Li3PTe2Se2 (Pc)

This crystal was built from Cu3PSe4 (Pmn21) by replacing Cu by Li, then replacing 50% of the Se by Te in an ordered pattern.

Method
Structure relaxed by PBEsol in our DFT code. Also run on that structure: the hybrid HSE06 (VASP). Relaxed separately: the machine-learned potential PET-OMat-S.

Computing times, on virtual CPUs of a shared AMD EPYC server
Method | k-points | One run
PBEsol (our DFT code) | 3×4×4 | 67 s on 1 CPU
r2SCAN (our DFT code) | 3×4×4 | 85 s on 1 CPU
HSE06 (VASP) | 2×2×2 | not given
DD-r2SCANH (VASP) | 2×2×2 | not given
PET-OMat-S | n/a | under 1 s on 1 CPU
One run is the wall time to compute the 16-atom cell from scratch, at fixed geometry with those k-points, plus any analysis of its bands, orbitals and charges, which differs between methods. One run of DD-r2SCANH (VASP) leaves out the run for its permittivity.

Spin-orbit coupling is left out of the properties listed below, though the crystal holds Te. The formation energy's elemental references include orthorhombic P.

Structure
The crystal is monoclinic (Pc). Its primitive cell in extended XYZ format, in Å:
16
Lattice="-0.1384 8.419 0 0 0 7.2448 6.6973 -0.1094 0" pbc="T T T"
P 3.323 8.265 1.41
P 0.044 4.11 5.834
Li 6.436 -0.103 6.249
Li 3.018 4.161 0.996
Li 3.594 2.176 5.195
Li 6.568 2.045 2.384
Li 3.15 6.309 4.861
Li 0.177 6.44 2.05
Te 2.567 0.007 6.379
Te 5.846 4.162 0.866
Te 2.596 1.778 2.663
Te 5.876 5.933 4.582
Se 5.693 -0.058 1.427
Se 2.275 4.207 5.818
Se 6.066 2.121 4.87
Se 2.648 6.385 2.375

Properties
Band gap (eV): PBEsol gives 1.06, HSE06 gives 1.96
Formation energy (eV/atom): PBEsol gives −0.591, PET-OMat-S gives −0.632
Volume per atom (Å³): PBEsol gives 25.52, PET-OMat-S gives 26.88
Bulk modulus (GPa): PBEsol gives 23, PET-OMat-S gives 22

In PBEsol the gap is indirect; the valence edge is mainly Te p; the conduction edge is mainly Te p, Se p and P s. Local-orbital BLYP in the program SIESTA disagrees on the volume per atom, giving 28.90 Å³.

Stability
At 0 K, PBEsol finds no imaginary vibration at the zone centre. Its PBEsol energy of mixing from Li3PSe4 and Li3PTe4 in the Pmn21 structure is +4 meV/atom.